Magnetic moments of Sc5Co3Pt6Al7 (P-6)

The starting structure is that of Sc5Pt9Si7 (P-6), with the Pt on one of its sites replaced by Co, and Si replaced by Al.

Method
VASP relaxed the atoms and the lattice in PBE, with PBE PAW potentials (Al, Sc_sv, Co, Pt), a 520 eV cutoff, Gaussian smearing of 0.1 eV and 3×3×7 k-points along the computed cell's own vectors. The spins are collinear and spin–orbit coupling is left out, so no moment has an orbital part. An atom's moment is the part within a sphere round it, so the atoms' moments needn't add up to the cell's.

Computing times, on virtual CPUs of a shared server
Method | k-points | Work | Runs | Total CPU time
PBE (VASP) | 3×3×7 | 1 cell of 21 atoms, relaxed | 3 | 2 h
A total includes any relaxation, mostly from another method's geometry, and further runs for band edges, spin states, other properties or references, whose cells and meshes can differ.

The PBE formation energy is against the pure elements, each relaxed by the same method, and has no fitted corrections. In a test on known compounds, such values lay typically 0.05 eV per atom from measured enthalpies, and over 0.18 in one case of ten. It doesn't show whether the crystal is stable against other compounds.

Structure
The crystal is hexagonal (P-6). Its 21-atom cell in JSON:
{"lattice_angstrom": [[10.2162, 0.0, 0.0], [-5.1081, 8.8475, 0.0], [0.0, 0.0, 3.8185]], "species": ["Al", "Al", "Al", "Al", "Al", "Al", "Al", "Sc", "Sc", "Sc", "Sc", "Sc", "Co", "Co", "Co", "Pt", "Pt", "Pt", "Pt", "Pt", "Pt"], "fractional": [[0.2613, 0.2097, 0.5], [0.7903, 0.0516, 0.5], [0.9484, 0.7387, 0.5], [0.5581, 0.6612, 0.0], [0.3388, 0.8969, 0.0], [0.1031, 0.4419, 0.0], [0.6667, 0.3333, 0.0], [0.0, 0.0, 0.0], [0.3333, 0.6667, 0.5], [0.8976, 0.44, 0.5], [0.5425, 0.1024, 0.5], [0.56, 0.4575, 0.5], [0.3894, 0.1691, 0.0], [0.8309, 0.2203, 0.0], [0.7797, 0.6106, 0.0], [0.2143, 0.9491, 0.5], [0.0509, 0.2651, 0.5], [0.7349, 0.7857, 0.5], [0.3247, 0.4038, 0.0], [0.5962, 0.9209, 0.0], [0.0791, 0.6753, 0.0]]}

Spin moments in μB, in the same order of atoms:
PBE: 0.00 0.00 0.00 0.00 0.00 0.00 0.00 0.00 0.00 0.00 0.00 0.00 0.00 0.00 0.00 0.00 0.00 0.00 0.00 0.00 0.00

Results
Property | Method and value
Net spin moment of the 21-atom cell | PBE gives 0.00 μB
Formation energy | PBE gives −0.787 eV/atom
Volume | PBE gives 16.44 Å³ per atom

In PBE the state given has no atom with a moment of 0.1 μB or more, and no gap or one of under 0.1 eV. Its spins started with sizes of 2.5 μB on Co. The crystal was first relaxed from a start with parallel spins, and one other pattern of signs was then tried at that geometry. That ended with much the same moments as the first. An order that wasn't tried may lie lower. The relaxation kept the symmetry of the atoms and their starting spins. Any distortions of under 0.02 Å were then averaged out.